Crystal record: CuVF6 (R-3)

CuVF6 was built from CrMoF6 (P-1) by replacing Mo by V, then replacing Cr by Cu.

Method
r2SCAN: meta-GGA DFT (VASP), gave the structure
HSE06: hybrid DFT (VASP), relaxed for itself
PBEsol: plane-wave DFT (VASP), relaxed for itself

Computing times, on virtual CPUs of a shared AMD EPYC server
Method | k-points | One run
r2SCAN (VASP) | 10×10×10 | not given
r2SCAN (GPAW) | 10×10×10 | 6.9 min on 8 CPUs
PBEsol (VASP) | 10×10×10 | not given
mBJ (VASP) | 10×10×10 | not given
B3PW91 (VASP) | 3×3×3 | not given
HSE06 (VASP) | 3×3×3 | not given
RPA@r2SCAN (VASP) | n/a | not given
One run is the wall time to compute the 8-atom cell from scratch, at fixed geometry with those k-points, plus any analysis of its bands, orbitals and charges, which differs between methods. Semilocal runs correct the energies, forces and stresses of B3PW91 (VASP) and HSE06 (VASP) for a coarse k-mesh, and a single run's time leaves them out. The RPA's time for a cell covers about twenty starts of its program, on the primitive cell and several k-meshes, which count as one run.

A machine-learned potential finds that this structure, once disturbed, distorts and gains at least 14 meV per atom. The HSE06 k-mesh is coarse, which can put its gap about 0.1 eV off.

Properties
Band gap (eV): r2SCAN gives 0.35, HSE06 gives 1.01, PBEsol gives 0.34
Formation energy (eV/atom): r2SCAN gives −2.615, HSE06 gives −2.442, PBEsol gives −2.378
Volume per atom (Å³): r2SCAN gives 11.82, HSE06 gives 13.29, PBEsol gives 12.10
Harmonic-mean electron mass (m_e): HSE06 gives 2.284

In r2SCAN the gap is direct; the valence edge is mainly Cu d; the conduction edge is mainly V d. The hybrid B3PW91 in the program VASP disagrees on the band gap, giving 1.33 eV. PBEsol+DMFT in the program w2dynamics has no result, as its self-consistent loop didn't settle.

Stability
At 0 K, the machine-learned potential CHGNet 0.3.0 finds it unstable against strain. The RPA's numerical error is about 5 meV per atom in a crystal with a clear gap and 15 in one without (40 in a magnetic metal), or at times three times that, so it doesn't resolve smaller differences. In RPA@r2SCAN (VASP), at the r2SCAN geometry, this crystal's formation energy from the elements is −2.338 eV/atom.

Structure
{"space_group": "R-3 (No. 148, hexagonal axes)", "abc_angstrom": [4.922, 4.922, 13.525], "angles": [90, 90, 120], "sites": [["F", "18f", 0.0243, 0.3745, 0.2448], ["Cu", "3a", 0, 0, 0], ["V", "3b", 0, 0, 0.5]]}

V has 6 F at 1.82 Å; Cu has 6 F at 2.05 Å.